Relaxed structures: Sn2SiGe3

Biaxial strain was applied to Sn2SiGe3 in the (0001) plane. Positive strain is tensile. Indices refer to the conventional cell of the ordered crystal (P3m1). On the cubic axes of the simpler crystal in which Si and Sn aren't told apart, (0001) is of the type {111}. The atoms and the rest of the lattice relaxed, so that the only stress is the imposed one.

Sn2SiGe3 (P3m1), -1% biaxial strain in the (0001) plane, relaxed in PBEsol (GPAW):
{"group": "P3m1", "cell": {"a": 4.146, "c": 10.339}, "sites": [["Ge", "1a", 0, 0, 0.1002], ["Ge", "1b", "1/3", "2/3", 0.7521], ["Ge", "1c", "2/3", "1/3", 0.4016], ["Si", "1a", 0, 0, 0.3322], ["Sn", "1b", "1/3", "2/3", 0.006], ["Sn", "1c", "2/3", "1/3", 0.6579]]}

Sn2SiGe3 (P3m1), +1% biaxial strain in the (0001) plane, relaxed in PBEsol (GPAW):
{"group": "P3m1", "cell": {"a": 4.23, "c": 10.241}, "sites": [["Ge", "1a", 0, 0, 0.0982], ["Ge", "1b", "1/3", "2/3", 0.7505], ["Ge", "1c", "2/3", "1/3", 0.4009], ["Si", "1a", 0, 0, 0.3328], ["Sn", "1b", "1/3", "2/3", 0.0077], ["Sn", "1c", "2/3", "1/3", 0.66]]}

Sn2SiGe3 (P3m1), +2% biaxial strain in the (0001) plane, relaxed in PBEsol (GPAW):
{"group": "P3m1", "cell": {"a": 4.272, "c": 10.195}, "sites": [["Ge", "1a", 0, 0, 0.0972], ["Ge", "1b", "1/3", "2/3", 0.7498], ["Ge", "1c", "2/3", "1/3", 0.4005], ["Si", "1a", 0, 0, 0.3331], ["Sn", "1b", "1/3", "2/3", 0.0085], ["Sn", "1c", "2/3", "1/3", 0.6609]]}

Sn2SiGe3 (P3m1), +2% biaxial strain in the (0001) plane, other dimensions held, relaxed in PBEsol (GPAW):
{"group": "P3m1", "cell": {"a": 4.272, "c": 10.289}, "sites": [["Ge", "1a", 0, 0, 0.0977], ["Ge", "1b", "1/3", "2/3", 0.7503], ["Ge", "1c", "2/3", "1/3", 0.4009], ["Si", "1a", 0, 0, 0.3325], ["Sn", "1b", "1/3", "2/3", 0.008], ["Sn", "1c", "2/3", "1/3", 0.6605]]}
